Relaxed structures: Ru9Ir7

The amount of Au in Ru9Ir7 was varied, by putting it in place of one Ru atom (site 8 of 9) in cells of 48 and 16 atoms. In each cell the atoms and the lattice relaxed.

Au substituting for Ru (site 8 of 9) in Ru9Ir7 (P3m1), 3.7% Au, relaxed in r2SCAN:
{"group": "P31m", "cell": {"a": 4.707, "c": 34.745}, "sites": [["Au", "1a", 0, 0, 0.1535], ["Ir", "1a", 0, 0, 0.2821], ["Ir", "1a", 0, 0, 0.4108], ["Ir", "1a", 0, 0, 0.6571], ["Ir", "2b", "1/3", "2/3", 0.2827], ["Ir", "2b", "1/3", "2/3", 0.4107], ["Ir", "2b", "1/3", "2/3", 0.6571], ["Ir", "3c", 0, 0.3322, 0.3464], ["Ir", "3c", 0, 0.3336, 0.8426], ["Ir", "3c", 0, 0.3385, 0.2186], ["Ir", "3c", 0, 0.3401, 0.0889], ["Ru", "1a", 0, 0, 0.0273], ["Ru", "1a", 0, 0, 0.5334], ["Ru", "1a", 0, 0, 0.7798], ["Ru", "1a", 0, 0, 0.9059], ["Ru", "2b", "1/3", "2/3", 0.0265], ["Ru", "2b", "1/3", "2/3", 0.1544], ["Ru", "2b", "1/3", "2/3", 0.5335], ["Ru", "2b", "1/3", "2/3", 0.7798], ["Ru", "2b", "1/3", "2/3", 0.9056], ["Ru", "3c", 0, 0.333, 0.4729], ["Ru", "3c", 0, 0.3331, 0.5941], ["Ru", "3c", 0, 0.3332, 0.7199], ["Ru", "3c", 0, 0.3333, 0.9663]]}

Au substituting for Ru (site 8 of 9) in Ru9Ir7 (P3m1), 3.7% Au, relaxed in PBEsol:
{"group": "P31m", "cell": {"a": 4.688, "c": 34.614}, "sites": [["Au", "1a", 0, 0, 0.1536], ["Ir", "1a", 0, 0, 0.282], ["Ir", "1a", 0, 0, 0.4107], ["Ir", "1a", 0, 0, 0.6571], ["Ir", "2b", "1/3", "2/3", 0.2826], ["Ir", "2b", "1/3", "2/3", 0.4107], ["Ir", "2b", "1/3", "2/3", 0.6572], ["Ir", "3c", 0, 0.3324, 0.3463], ["Ir", "3c", 0, 0.3335, 0.8427], ["Ir", "3c", 0, 0.3381, 0.2185], ["Ir", "3c", 0, 0.3394, 0.089], ["Ru", "1a", 0, 0, 0.0274], ["Ru", "1a", 0, 0, 0.5335], ["Ru", "1a", 0, 0, 0.7799], ["Ru", "1a", 0, 0, 0.9058], ["Ru", "2b", "1/3", "2/3", 0.0266], ["Ru", "2b", "1/3", "2/3", 0.1543], ["Ru", "2b", "1/3", "2/3", 0.5335], ["Ru", "2b", "1/3", "2/3", 0.7799], ["Ru", "2b", "1/3", "2/3", 0.9056], ["Ru", "3c", 0, 0.333, 0.4729], ["Ru", "3c", 0, 0.3331, 0.5942], ["Ru", "3c", 0, 0.3333, 0.7199], ["Ru", "3c", 0, 0.3334, 0.9663]]}

Au substituting for Ru (site 8 of 9) in Ru9Ir7 (P3m1), 3.7% Au, relaxed in HSE06:
{"group": "P31m", "cell": {"a": 4.678, "c": 34.526}, "sites": [["Au", "1a", 0, 0, 0.1529], ["Ir", "1a", 0, 0, 0.2822], ["Ir", "1a", 0, 0, 0.4113], ["Ir", "1a", 0, 0, 0.6573], ["Ir", "2b", "1/3", "2/3", 0.2827], ["Ir", "2b", "1/3", "2/3", 0.4114], ["Ir", "2b", "1/3", "2/3", 0.6573], ["Ir", "3c", 0, 0.3316, 0.3465], ["Ir", "3c", 0, 0.3337, 0.8425], ["Ir", "3c", 0, 0.3375, 0.2185], ["Ir", "3c", 0, 0.3417, 0.0883], ["Ru", "1a", 0, 0, 0.0269], ["Ru", "1a", 0, 0, 0.5336], ["Ru", "1a", 0, 0, 0.7796], ["Ru", "1a", 0, 0, 0.906], ["Ru", "2b", "1/3", "2/3", 0.0259], ["Ru", "2b", "1/3", "2/3", 0.1545], ["Ru", "2b", "1/3", "2/3", 0.5337], ["Ru", "2b", "1/3", "2/3", 0.7797], ["Ru", "2b", "1/3", "2/3", 0.9057], ["Ru", "3c", 0, 0.3322, 0.4734], ["Ru", "3c", 0, 0.333, 0.9661], ["Ru", "3c", 0, 0.3332, 0.594], ["Ru", "3c", 0, 0.3332, 0.7201]]}

Au substituting for Ru (site 8 of 9) in Ru9Ir7 (P3m1), 11.1% Au, relaxed in r2SCAN:
16
Lattice="2.7224 0 0 -1.3612 2.3576 0 0 0 35.0805" pbc="T T T"
Ru 0 1.572 1.303
Ru 1.361 0.786 3.405
Ir 0 1.572 5.596
Ru 1.361 0.786 7.773
Ru 0 1.572 9.851
Ir 1.361 0.786 12.027
Ru 0 1.572 14.217
Ru 1.361 0.786 16.318
Ru 0 1.572 18.424
Ir 1.361 0.786 20.579
Ir 0 1.572 22.807
Ir 1.361 0.786 25.022
Ir 0 1.572 27.204
Au 1.361 0.786 29.681
Ir 0 1.572 32.157
Ru 1.361 0.786 34.281

Au substituting for Ru (site 8 of 9) in Ru9Ir7 (P3m1), 11.1% Au, relaxed in PBEsol:
16
Lattice="2.7114 0 0 -1.3557 2.3481 0 0 0 34.9053" pbc="T T T"
Ru 0 1.565 1.283
Ru 1.356 0.783 3.38
Ir 0 1.565 5.559
Ru 1.356 0.783 7.726
Ru 0 1.565 9.8
Ir 1.356 0.783 11.968
Ru 0 1.565 14.145
Ru 1.356 0.783 16.241
Ru 0 1.565 18.34
Ir 1.356 0.783 20.488
Ir 0 1.565 22.707
Ir 1.356 0.783 24.914
Ir 0 1.565 27.091
Au 1.356 0.783 29.534
Ir 0 1.565 31.975
Ru 1.356 0.783 34.092

Au substituting for Ru (site 8 of 9) in Ru9Ir7 (P3m1), 11.1% Au, relaxed in HSE06:
16
Lattice="2.7062 0 0 -1.3531 2.3437 0 0 0 34.8662" pbc="T T T"
Ru 0 1.562 1.301
Ru 1.353 0.781 3.377
Ir 0 1.562 5.563
Ru 1.353 0.781 7.735
Ru 0 1.562 9.78
Ir 1.353 0.781 11.953
Ru 0 1.562 14.138
Ru 1.353 0.781 16.209
Ru 0 1.562 18.29
Ir 1.353 0.781 20.437
Ir 0 1.562 22.654
Ir 1.353 0.781 24.877
Ir 0 1.562 27.029
Au 1.353 0.781 29.51
Ir 0 1.562 31.986
Ru 1.353 0.781 34.089
